Relaxed structures: RuGa2Al6

In RuGa2Al6, every Ga atom was replaced by Si, Zn or Ge. Each began in the structure of RuGa2Al6, and the atoms and the lattice relaxed within its symmetry.

RuGa2Al6 (P-62m), relaxed in optB86b-vdW (VASP):
{"group": "P-62m", "cell": {"a": 7.121, "c": 3.303}, "sites": [["Al", "3f", 0, 0.6314, 0], ["Al", "3g", 0, 0.2724, 0.5], ["Ga", "2d", "1/3", "2/3", 0.5], ["Ru", "1a", 0, 0, 0]]}

RuGa2Al6 (P-62m), relaxed in r2SCAN+SOC (our DFT code):
{"group": "P-62m", "cell": {"a": 7.096, "c": 3.262}, "sites": [["Al", "3f", 0, 0.6317, 0], ["Al", "3g", 0, 0.2733, 0.5], ["Ga", "2d", "1/3", "2/3", 0.5], ["Ru", "1a", 0, 0, 0]]}

RuGa2Al6 (P-62m), relaxed in TM (VASP):
{"group": "P-62m", "cell": {"a": 7.088, "c": 3.221}, "sites": [["Al", "3f", 0, 0.6303, 0], ["Al", "3g", 0, 0.2751, 0.5], ["Ga", "2d", "1/3", "2/3", 0.5], ["Ru", "1a", 0, 0, 0]]}

RuGa2Al6 (P-62m), relaxed in HSEsol (our DFT code):
{"group": "P-62m", "cell": {"a": 7.075, "c": 3.25}, "sites": [["Al", "3f", 0, 0.6316, 0], ["Al", "3g", 0, 0.2716, 0.5], ["Ga", "2d", "1/3", "2/3", 0.5], ["Ru", "1a", 0, 0, 0]]}

RuSi2Al6 (P-62m), relaxed in TM (VASP):
{"group": "P-62m", "cell": {"a": 6.722, "c": 3.55}, "sites": [["Al", "3f", 0, 0.6158, 0], ["Al", "3g", 0, 0.2627, 0.5], ["Ru", "1a", 0, 0, 0], ["Si", "2d", "1/3", "2/3", 0.5]]}

RuSi2Al6 (P-62m), relaxed in HSE06 (our DFT code):
{"group": "P-62m", "cell": {"a": 6.736, "c": 3.62}, "sites": [["Al", "3f", 0, 0.6207, 0], ["Al", "3g", 0, 0.2575, 0.5], ["Ru", "1a", 0, 0, 0], ["Si", "2d", "1/3", "2/3", 0.5]]}

RuSi2Al6 (P-62m), relaxed in HSEsol (our DFT code):
{"group": "P-62m", "cell": {"a": 6.707, "c": 3.601}, "sites": [["Al", "3f", 0, 0.6205, 0], ["Al", "3g", 0, 0.2572, 0.5], ["Ru", "1a", 0, 0, 0], ["Si", "2d", "1/3", "2/3", 0.5]]}

RuZn2Al6 (P-62m), relaxed in PBEsol (our DFT code):
{"group": "P-62m", "cell": {"a": 7.152, "c": 3.086}, "sites": [["Al", "3f", 0, 0.6316, 0], ["Al", "3g", 0, 0.2807, 0.5], ["Ru", "1a", 0, 0, 0], ["Zn", "2d", "1/3", "2/3", 0.5]]}

RuZn2Al6 (P-62m), relaxed in r2SCAN+SOC (our DFT code):
{"group": "P-62m", "cell": {"a": 7.165, "c": 3.066}, "sites": [["Al", "3f", 0, 0.6327, 0], ["Al", "3g", 0, 0.2818, 0.5], ["Ru", "1a", 0, 0, 0], ["Zn", "2d", "1/3", "2/3", 0.5]]}

RuZn2Al6 (P-62m), relaxed in TM (VASP):
{"group": "P-62m", "cell": {"a": 7.154, "c": 3.036}, "sites": [["Al", "3f", 0, 0.6319, 0], ["Al", "3g", 0, 0.2834, 0.5], ["Ru", "1a", 0, 0, 0], ["Zn", "2d", "1/3", "2/3", 0.5]]}

RuZn2Al6 (P-62m), relaxed in HSE06 (our DFT code):
{"group": "P-62m", "cell": {"a": 7.212, "c": 3.083}, "sites": [["Al", "3f", 0, 0.6347, 0], ["Al", "3g", 0, 0.2773, 0.5], ["Ru", "1a", 0, 0, 0], ["Zn", "2d", "1/3", "2/3", 0.5]]}

RuZn2Al6 (P-62m), relaxed in HSEsol (our DFT code):
{"group": "P-62m", "cell": {"a": 7.163, "c": 3.061}, "sites": [["Al", "3f", 0, 0.634, 0], ["Al", "3g", 0, 0.278, 0.5], ["Ru", "1a", 0, 0, 0], ["Zn", "2d", "1/3", "2/3", 0.5]]}

RuGe2Al6 (P-62m), unstable to distortion according to a learned potential, relaxed in PBEsol (our DFT code):
{"group": "P-62m", "cell": {"a": 6.804, "c": 3.666}, "sites": [["Al", "3f", 0, 0.6242, 0], ["Al", "3g", 0, 0.2529, 0.5], ["Ge", "2d", "1/3", "2/3", 0.5], ["Ru", "1a", 0, 0, 0]]}

RuGe2Al6 (P-62m), unstable to distortion according to a learned potential, relaxed in optB86b-vdW (VASP):
{"group": "P-62m", "cell": {"a": 6.863, "c": 3.701}, "sites": [["Al", "3f", 0, 0.6265, 0], ["Al", "3g", 0, 0.2518, 0.5], ["Ge", "2d", "1/3", "2/3", 0.5], ["Ru", "1a", 0, 0, 0]]}

RuGe2Al6 (P-62m), unstable to distortion according to a learned potential, relaxed in r2SCAN+SOC (our DFT code):
{"group": "P-62m", "cell": {"a": 6.792, "c": 3.697}, "sites": [["Al", "3f", 0, 0.626, 0], ["Al", "3g", 0, 0.2523, 0.5], ["Ge", "2d", "1/3", "2/3", 0.5], ["Ru", "1a", 0, 0, 0]]}

RuGe2Al6 (P-62m), unstable to distortion according to a learned potential, relaxed in TM (VASP):
{"group": "P-62m", "cell": {"a": 6.775, "c": 3.628}, "sites": [["Al", "3f", 0, 0.6211, 0], ["Al", "3g", 0, 0.2558, 0.5], ["Ge", "2d", "1/3", "2/3", 0.5], ["Ru", "1a", 0, 0, 0]]}

RuGe2Al6 (P-62m), unstable to distortion according to a learned potential, relaxed in HSE06 (our DFT code):
{"group": "P-62m", "cell": {"a": 6.806, "c": 3.678}, "sites": [["Al", "3f", 0, 0.6262, 0], ["Al", "3g", 0, 0.2522, 0.5], ["Ge", "2d", "1/3", "2/3", 0.5], ["Ru", "1a", 0, 0, 0]]}

RuGe2Al6 (P-62m), unstable to distortion according to a learned potential, relaxed in HSEsol (our DFT code):
{"group": "P-62m", "cell": {"a": 6.768, "c": 3.655}, "sites": [["Al", "3f", 0, 0.6254, 0], ["Al", "3g", 0, 0.2525, 0.5], ["Ge", "2d", "1/3", "2/3", 0.5], ["Ru", "1a", 0, 0, 0]]}

RuSi2Al6 (P-62m), held on the lattice of RuGa2Al6, relaxed in r2SCAN (our DFT code):
{"group": "P-62m", "cell": {"a": 7.096, "c": 3.262}, "sites": [["Al", "3f", 0, 0.6264, 0], ["Al", "3g", 0, 0.2745, 0.5], ["Ru", "1a", 0, 0, 0], ["Si", "2d", "1/3", "2/3", 0.5]]}

RuSi2Al6 (P-62m), held on the lattice of RuGa2Al6, relaxed in PBEsol (our DFT code):
{"group": "P-62m", "cell": {"a": 7.095, "c": 3.27}, "sites": [["Al", "3f", 0, 0.6262, 0], ["Al", "3g", 0, 0.2734, 0.5], ["Ru", "1a", 0, 0, 0], ["Si", "2d", "1/3", "2/3", 0.5]]}

RuSi2Al6 (P-62m), held on the lattice of RuGa2Al6, relaxed in r2SCAN+SOC (our DFT code):
{"group": "P-62m", "cell": {"a": 7.097, "c": 3.262}, "sites": [["Al", "3f", 0, 0.6264, 0], ["Al", "3g", 0, 0.2745, 0.5], ["Ru", "1a", 0, 0, 0], ["Si", "2d", "1/3", "2/3", 0.5]]}

RuSi2Al6 (P-62m), held on the lattice of RuGa2Al6, relaxed in TM (VASP):
{"group": "P-62m", "cell": {"a": 7.088, "c": 3.221}, "sites": [["Al", "3f", 0, 0.6258, 0], ["Al", "3g", 0, 0.2767, 0.5], ["Ru", "1a", 0, 0, 0], ["Si", "2d", "1/3", "2/3", 0.5]]}

RuSi2Al6 (P-62m), held on the lattice of RuGa2Al6, relaxed in HSE06 (our DFT code):
{"group": "P-62m", "cell": {"a": 7.118, "c": 3.273}, "sites": [["Al", "3f", 0, 0.6264, 0], ["Al", "3g", 0, 0.2725, 0.5], ["Ru", "1a", 0, 0, 0], ["Si", "2d", "1/3", "2/3", 0.5]]}

RuSi2Al6 (P-62m), held on the lattice of RuGa2Al6, relaxed in HSEsol (our DFT code):
{"group": "P-62m", "cell": {"a": 7.075, "c": 3.25}, "sites": [["Al", "3f", 0, 0.6264, 0], ["Al", "3g", 0, 0.2724, 0.5], ["Ru", "1a", 0, 0, 0], ["Si", "2d", "1/3", "2/3", 0.5]]}
